Relaxed structures: Ru2CoPtAl4

In Ru2CoPtAl4, every Ru atom was replaced by Ni or Rh. Each began in the structure of Ru2CoPtAl4, and the atoms and the lattice relaxed within its symmetry.

Ru2CoPtAl4 (P4/mmm), relaxed in r2SCAN (VASP):
{"group": "P4/mmm", "cell": {"a": 2.986, "c": 11.693}, "sites": [["Al", "2g", 0, 0, 0.1386], ["Al", "2g", 0, 0, 0.3811], ["Co", "1d", 0.5, 0.5, 0.5], ["Pt", "1c", 0.5, 0.5, 0], ["Ru", "2h", 0.5, 0.5, 0.2566]]}

Ni2CoPtAl4 (P4/mmm), relaxed in PBEsol (VASP):
{"group": "P4/mmm", "cell": {"a": 2.858, "c": 12.01}, "sites": [["Al", "2g", 0, 0, 0.1436], ["Al", "2g", 0, 0, 0.383], ["Co", "1d", 0.5, 0.5, 0.5], ["Ni", "2h", 0.5, 0.5, 0.2634], ["Pt", "1c", 0.5, 0.5, 0]]}

Rh2CoPtAl4 (P4/mmm), spin-polarized, relaxed in PBEsol (VASP):
{"group": "P4/mmm", "cell": {"a": 2.959, "c": 11.884}, "sites": [["Al", "2g", 0, 0, 0.1341], ["Al", "2g", 0, 0, 0.3863], ["Co", "1d", 0.5, 0.5, 0.5], ["Pt", "1c", 0.5, 0.5, 0], ["Rh", "2h", 0.5, 0.5, 0.2579]]}

Ni2CoPtAl4 (P4/mmm), held on the lattice of Ru2CoPtAl4, spin-polarized, relaxed in r2SCAN (VASP):
{"group": "P4/mmm", "cell": {"a": 2.986, "c": 11.693}, "sites": [["Al", "2g", 0, 0, 0.1395], ["Al", "2g", 0, 0, 0.3819], ["Co", "1d", 0.5, 0.5, 0.5], ["Ni", "2h", 0.5, 0.5, 0.2587], ["Pt", "1c", 0.5, 0.5, 0]]}

Ni2CoPtAl4 (P4/mmm), held on the lattice of Ru2CoPtAl4, spin-polarized, relaxed in PBEsol (VASP):
{"group": "P4/mmm", "cell": {"a": 2.979, "c": 11.686}, "sites": [["Al", "2g", 0, 0, 0.14], ["Al", "2g", 0, 0, 0.3818], ["Co", "1d", 0.5, 0.5, 0.5], ["Ni", "2h", 0.5, 0.5, 0.2603], ["Pt", "1c", 0.5, 0.5, 0]]}
